Crystal record: Ag2Mg2CS (P4mm)

This crystal was derived from Na2Mg2CS (P4mm; itself made from NaZnAs by substitution) by replacing Na by Ag.

Quantum ESPRESSO relaxed the cell in PBEsol, with GBRV 1.5 ultrasoft PBEsol pseudopotentials, cutoffs of 50 Ry for the orbitals and 400 Ry for the density, and Gaussian smearing of 0.02 eV. That geometry also served for G0W0@LDA (ABINIT). A copy was also relaxed with the machine-learned potential PET-MAD-S 1.6.

Computing times, on virtual CPUs of a shared server
Method | k-points | One run
PBEsol (Quantum ESPRESSO) | 6×6×4 | 2.6 min on 1 CPU
r2SCAN (Quantum ESPRESSO) | 6×6×4 | 4.4 min on 2 CPUs
HSE06@PBE (GPAW) | 4×4×2 | not given
G0W0@LDA (ABINIT) | 3×3×2 | not given
PET-MAD-S 1.6 | n/a | under 1 s on 1 CPU
One run is the wall time to compute the 6-atom cell from scratch, at fixed geometry with those k-points, plus any analysis of its bands, orbitals and charges, which differs between methods.

A machine-learned potential finds that this structure, once disturbed, distorts and gains at least 142 meV per atom. The G0W0@LDA gap is rough, as its k-mesh is coarse. The formation energy's elemental references include diamond-cubic C and the S8 molecule.

The crystal is tetragonal (P4mm). Its primitive cell in POSCAR format:
Ag2Mg2CS
1.0
4.0816 0 0
0 4.0816 0
0 0 6.2657
C Ag Mg S
1 2 2 1
Direct
0.5 0.5 0.831
0 0 0.5822
0.5 0.5 0.5035
0.5 0 0.947
0 0.5 0.947
0 0 0.1892

At 0 K, PBEsol finds it unstable, with imaginary vibration at the zone centre (down to 75i cm⁻¹). In PBEsol it is unstable against its elements.

Band gap (eV): PBEsol gives 0.36, G0W0@LDA gives 0.68
Formation energy (eV/atom): PBEsol gives 0.136, PET-MAD-S 1.6 gives 0.014
Volume per atom (Å³): PBEsol gives 17.40, PET-MAD-S 1.6 gives 17.78
Harmonic-mean electron mass (m_e): PBEsol gives 0.120

In PBEsol the gap is direct. The hybrid HSE06@PBE in the program GPAW disagrees on the band gap, giving 1.12 eV. Local-orbital PBE+D3 in the program CP2K has no result, as it failed a test of convergence.